Relaxed structures: Pb3Zn3S2Se4

In Pb3Zn3S2Se4, every Zn atom was replaced by Be, Mg or Hg. Each began in the structure of Pb3Zn3S2Se4, and the atoms and the lattice relaxed within its symmetry.

Pb3Zn3S2Se4 (Cm), relaxed in r2SCAN (VASP):
{"group": "Cm", "cell": {"a": 15.739, "b": 4.085, "c": 10.664, "beta": 90.62}, "sites": [["Pb", "2a", 0.0027, 0, 0.6294], ["Pb", "2a", 0.233, 0.5, 0.5367], ["Pb", "2a", 0.2335, 0.5, 0.9517], ["S", "2a", 0.0846, 0.5, 0.7551], ["S", "2a", 0.1397, 0, 0.4377], ["Se", "2a", 0.032, 0.5, 0.1486], ["Se", "2a", 0.2554, 0, 0.1306], ["Se", "2a", 0.3796, 0.5, 0.3803], ["Se", "2a", 0.4044, 0.5, 0.8767], ["Zn", "2a", 0.1101, 0, 0.2216], ["Zn", "2a", 0.3907, 0, 0.2575], ["Zn", "2a", 0.486, 0, 0.9222]]}

Pb3Be3S2Se4 (Cm), relaxed in PBEsol (VASP):
{"group": "Cm", "cell": {"a": 14.966, "b": 3.815, "c": 10.202, "beta": 91.01}, "sites": [["Be", "2a", 0.1104, 0, 0.7787], ["Be", "2a", 0.3925, 0, 0.7573], ["Be", "2a", 0.4967, 0, 0.0691], ["Pb", "2a", 0.2305, 0.5, 0.4752], ["Pb", "2a", 0.2358, 0.5, 0.0536], ["Pb", "2a", 0.4841, 0.5, 0.3617], ["S", "2a", 0.0804, 0.5, 0.24], ["S", "2a", 0.1259, 0, 0.5744], ["Se", "2a", 0.0383, 0.5, 0.8509], ["Se", "2a", 0.2536, 0, 0.8594], ["Se", "2a", 0.3835, 0.5, 0.6457], ["Se", "2a", 0.4201, 0.5, 0.0858]]}

Pb3Mg3S2Se4 (Cm), relaxed in PBEsol (VASP):
{"group": "Cm", "cell": {"a": 15.486, "b": 4.299, "c": 10.644, "beta": 91.48}, "sites": [["Mg", "2a", 0.1081, 0, 0.2296], ["Mg", "2a", 0.3915, 0, 0.268], ["Mg", "2a", 0.4676, 0, 0.9065], ["Pb", "2a", 0.0155, 0, 0.6229], ["Pb", "2a", 0.222, 0.5, 0.9585], ["Pb", "2a", 0.2419, 0.5, 0.5579], ["S", "2a", 0.0871, 0.5, 0.7545], ["S", "2a", 0.156, 0, 0.4516], ["Se", "2a", 0.0322, 0.5, 0.1392], ["Se", "2a", 0.257, 0, 0.1248], ["Se", "2a", 0.3845, 0.5, 0.8387], ["Se", "2a", 0.3882, 0.5, 0.3963]]}

Pb3Hg3S2Se4 (Cm), relaxed in PBEsol (VASP):
{"group": "Cm", "cell": {"a": 15.619, "b": 4.397, "c": 10.731, "beta": 93.19}, "sites": [["Hg", "2a", 0.1257, 0, 0.2202], ["Hg", "2a", 0.4047, 0, 0.2843], ["Hg", "2a", 0.46, 0, 0.9064], ["Pb", "2a", 0.0128, 0, 0.6235], ["Pb", "2a", 0.2176, 0.5, 0.9588], ["Pb", "2a", 0.2317, 0.5, 0.5654], ["S", "2a", 0.0887, 0.5, 0.7481], ["S", "2a", 0.1497, 0, 0.4569], ["Se", "2a", 0.036, 0.5, 0.1381], ["Se", "2a", 0.2724, 0, 0.1092], ["Se", "2a", 0.3744, 0.5, 0.8278], ["Se", "2a", 0.3781, 0.5, 0.4096]]}
